Crystal record: Ta3TiVC5 (I4mm)

The starting structure is that of TaC (Fm-3m), with 1/5 of the Ta replaced by V and 1/5 of the Ta replaced by Ti in one ordered arrangement.

The geometry is from PBE (VASP, 520 eV cutoff) under symmetry constraints. Values from the machine-learned potential MACE-MPA-0 follow a separate relaxation.

Computing times, on virtual CPUs of a shared server
Method | k-points | One run
PBE (VASP) | 11×11×11 | 3.5 min on 4 CPUs
SCAN (VASP) | 11×11×11 | 5.9 min on 6 CPUs
MACE-MPA-0 | n/a | under 1 s on 1 CPU
One run is the wall time to compute the 10-atom cell from scratch, at fixed geometry with those k-points, plus any analysis of its bands, orbitals and charges, which differs between methods.

The density of states is a broadened average over interpolated bands, and can be 20% or more from the value at the Fermi level itself. The formation energy's elemental references include diamond-cubic C. The k-mesh alone can make changes of about 3% in the density of states, so its trend here is hardly resolved.

data_Ta3TiVC5
_symmetry_space_group_name_H-M 'I4mm'
_symmetry_Int_Tables_number 107
_cell_length_a 3.117
_cell_length_b 3.117
_cell_length_c 21.971
_cell_angle_alpha 90
_cell_angle_beta 90
_cell_angle_gamma 90
loop_
_atom_site_label
_atom_site_fract_x
_atom_site_fract_y
_atom_site_fract_z
C1 0 0 0.0986
C2 0 0 0.6994
C3 0 0 0.2991
C4 0 0 0.9024
C5 0 0 0.5006
Ti1 0 0 0.1987
V1 0 0 0.0005
Ta1 0 0 0.5989
Ta2 0 0 0.7983
Ta3 0 0 0.4035

Property | PBE | MACE-MPA-0
Formation energy (eV/atom) | −0.671 | −0.680
Volume per atom (Å³) | 10.68 | 10.62
Bulk modulus (GPa) | n/a | 331
Density of states at E_F (states/eV per atom) | 0.41 | n/a

It has no band gap in PBE, and the states at the Fermi level are mainly V d and Ta d.

At 0 K, MACE-MPA-0 finds no imaginary vibration in a supercell of 40 atoms.